Relaxed structures: SnS2

One point defect at a time was put into a sheet of SnS2: S vacancy; S-on-Sn antisite. The perfect cell has 36 atoms. Its lattice was held, and the atoms relaxed.

A neutral S vacancy in a sheet of SnS2, 36-atom cell, relaxed in PBEsol (VASP):
35
Lattice="-10.9327 -6.312 0 10.9327 -6.312 0 0 0 15.9564" pbc="T T F"
S -3.795 -8.329 6.324
S 3.795 -8.329 6.324
S 0 -8.486 6.4
S -9.069 -5.294 6.466
S 9.069 -5.294 6.466
S -5.487 -5.245 6.493
S -1.8 -5.2 6.529
S 1.8 -5.2 6.529
S 5.487 -5.245 6.493
S -3.587 -2.129 6.534
S 3.587 -2.129 6.534
S 0 -1.877 6.826
Sn -2.027 -9.442 7.6
Sn 2.027 -9.442 7.6
Sn -3.658 -6.295 7.925
Sn 0 -6.328 7.935
Sn 3.658 -6.295 7.925
Sn -7.317 -6.326 7.996
Sn 7.317 -6.326 7.996
Sn -5.413 -3.162 7.965
Sn 5.413 -3.162 7.965
Sn -1.801 -3.118 8.118
Sn 1.801 -3.118 8.118
Sn 0 -12.423 8.5
S -1.796 -7.54 9.292
S 1.796 -7.54 9.292
S -3.58 -10.456 9.372
S 3.58 -10.456 9.372
S -5.427 -7.377 9.416
S 5.427 -7.377 9.416
S -3.665 -4.282 9.482
S 0 -4.302 9.534
S 3.665 -4.282 9.482
S -8.885 -7.453 9.661
S 8.885 -7.453 9.661

A neutral S-on-Sn antisite in a sheet of SnS2, 36-atom cell, relaxed in PBEsol (VASP):
36
Lattice="-10.9327 -6.312 0 10.9327 -6.312 0 0 0 15.9564" pbc="T T F"
S -3.629 -8.432 6.508
S 0 -8.421 6.51
S 3.629 -8.432 6.508
S -9.219 -5.322 6.541
S -5.488 -5.265 6.508
S 5.488 -5.265 6.508
S 9.219 -5.322 6.541
S -1.815 -5.239 6.508
S 1.815 -5.239 6.508
S -3.64 -2.101 6.51
S 3.64 -2.101 6.51
S 0 -1.979 6.541
Sn -1.801 -9.504 7.978
Sn 1.801 -9.504 7.978
Sn -7.33 -6.312 7.978
Sn -3.644 -6.312 7.978
Sn 0 -6.312 7.978
Sn 3.644 -6.312 7.978
Sn 7.33 -6.312 7.978
Sn -5.466 -3.156 7.978
Sn 5.466 -3.156 7.978
Sn -1.801 -3.12 7.978
Sn 1.801 -3.12 7.978
S 0 0 7.978
S 0 -10.645 9.415
S -5.488 -7.359 9.449
S -1.815 -7.385 9.449
S 1.815 -7.385 9.449
S 5.488 -7.359 9.449
S -7.293 -4.211 9.447
S -3.629 -4.192 9.449
S 0 -4.203 9.447
S 3.629 -4.192 9.449
S 7.293 -4.211 9.447
S -1.714 -0.99 9.415
S 1.714 -0.99 9.415
